Relaxed structures: AlGaAs2

Films of AlGaAs2 with (010) faces were cut to different thicknesses. Each has the bulk's composition, and bare surfaces. Indices refer to the conventional cell of the ordered crystal (Cm). On the hexagonal axes of the simpler crystal in which Al and Ga aren't told apart, (010) is of the type {11-20}. The in-plane lattice was held at the bulk's, and all atoms relaxed.

AlGaAs2 (Cm), relaxed in LDA (GPAW):
{"group": "Cm", "cell": {"a": 14.78, "b": 3.975, "c": 6.876, "beta": 117.71}, "sites": [["Al", "2a", 0.2493, 0.5, 0.4172], ["Al", "2a", 0.4999, 0, 0.8329], ["As", "2a", 0.0625, 0, 0.7294], ["As", "2a", 0.0625, 0.5, 0.229], ["As", "2a", 0.3121, 0.5, 0.1462], ["As", "2a", 0.3129, 0, 0.6452], ["Ga", "2a", 0.2497, 0, 0.9156], ["Ga", "2a", 0.4991, 0.5, 0.3324]]}

The (010) surface of AlGaAs2 (Cm), 4.0 Å film, relaxed in LDA (GPAW):
16
Lattice="13.0846 0 0 -0.0017 6.8755 0 0 0 14.9874" pbc="T T F"
As 4.213 1.081 6.296
As 10.748 1.066 6.253
As 0.96 5.803 6.276
As 7.457 5.801 6.277
Ga 6.421 0.876 7.207
Al 12.951 0.855 7.185
Al 3.154 6.013 7.222
Ga 9.673 6.006 7.176
Ga 3.132 2.568 7.812
Al 9.697 2.575 7.765
Al 6.407 4.293 7.802
Ga 12.963 4.314 7.781
As 0.916 2.364 8.71
As 7.503 2.365 8.712
As 4.205 4.504 8.734
As 10.754 4.519 8.691

The (010) surface of AlGaAs2 (Cm), 6.0 Å film, relaxed in LDA (GPAW):
24
Lattice="13.0846 0 0 -0.0017 6.8755 0 0 0 16.9748" pbc="T T F"
As 4.119 1.313 6.286
As 10.652 1.28 6.286
As 0.846 5.576 6.28
As 7.38 5.585 6.29
Ga 6.383 0.802 6.892
Al 12.924 0.786 6.894
Al 3.108 6.095 6.892
Ga 9.653 6.066 6.895
Ga 3.41 2.189 8.487
Al 9.968 2.166 8.487
As 0.914 2.314 8.487
As 7.472 2.323 8.487
As 10.74 4.54 8.487
As 4.184 4.575 8.487
Ga 0.145 4.703 8.487
Al 6.683 4.69 8.487
Ga 6.383 0.802 10.082
Al 12.924 0.786 10.081
Al 3.108 6.095 10.083
Ga 9.653 6.066 10.08
As 4.119 1.313 10.689
As 10.652 1.28 10.689
As 0.846 5.576 10.694
As 7.38 5.585 10.685

The (010) surface of AlGaAs2 (Cm), 7.9 Å film, relaxed in LDA (GPAW):
32
Lattice="13.0846 0 0 -0.0017 6.8755 0 0 0 18.9622" pbc="T T F"
As 10.648 1.248 6.269
As 4.104 1.265 6.294
As 0.834 5.612 6.288
As 7.374 5.629 6.275
Ga 6.343 0.788 6.991
Al 12.879 0.765 7.008
Al 3.06 6.109 7.018
Ga 9.617 6.089 6.985
Ga 3.355 2.245 8.403
Al 9.917 2.225 8.377
Ga 0.088 4.64 8.402
Al 6.639 4.64 8.38
As 0.886 2.309 8.517
As 7.448 2.318 8.502
As 4.17 4.57 8.516
As 10.705 4.555 8.505
As 10.713 1.132 10.447
As 7.428 5.746 10.446
As 4.164 1.117 10.458
As 0.905 5.756 10.46
Al 0.098 1.202 10.582
Ga 6.631 1.202 10.56
Al 3.374 5.662 10.585
Ga 9.897 5.683 10.559
Al 9.603 2.671 11.944
Ga 3.076 2.651 11.977
Al 6.336 4.202 11.954
Ga 12.885 4.225 11.972
As 0.833 2.192 12.687
As 7.377 2.174 12.674
As 4.105 4.686 12.693
As 10.645 4.702 12.668

The (010) surface of AlGaAs2 (Cm), 9.9 Å film, relaxed in LDA (GPAW):
40
Lattice="13.0846 0 0 -0.0017 6.8755 0 0 0 20.9496" pbc="T T F"
As 4.088 1.278 6.304
As 10.622 1.259 6.295
As 0.81 5.603 6.296
As 7.355 5.613 6.3
Ga 6.324 0.778 6.982
Al 12.86 0.763 6.987
Al 3.039 6.116 6.991
Ga 9.598 6.092 6.983
Ga 3.345 2.244 8.425
Al 9.896 2.221 8.416
Ga 0.073 4.647 8.425
Al 6.622 4.638 8.416
As 0.88 2.323 8.468
As 7.434 2.323 8.476
As 10.697 4.542 8.479
As 4.158 4.563 8.466
Al 0.073 1.17 10.475
As 4.144 1.151 10.475
Ga 6.606 1.161 10.475
As 10.694 1.154 10.475
As 0.884 5.731 10.475
Al 3.347 5.705 10.475
As 7.41 5.716 10.475
Ga 9.873 5.715 10.475
Ga 3.345 2.244 12.525
Al 9.896 2.221 12.534
As 0.88 2.323 12.482
As 7.434 2.323 12.473
As 10.697 4.542 12.47
Ga 0.073 4.647 12.525
As 4.158 4.563 12.484
Al 6.622 4.638 12.534
Ga 6.324 0.778 13.967
Al 12.86 0.763 13.962
Al 3.039 6.116 13.959
Ga 9.598 6.092 13.967
As 4.088 1.278 14.646
As 7.355 5.613 14.649
As 10.622 1.259 14.655
As 0.81 5.603 14.654
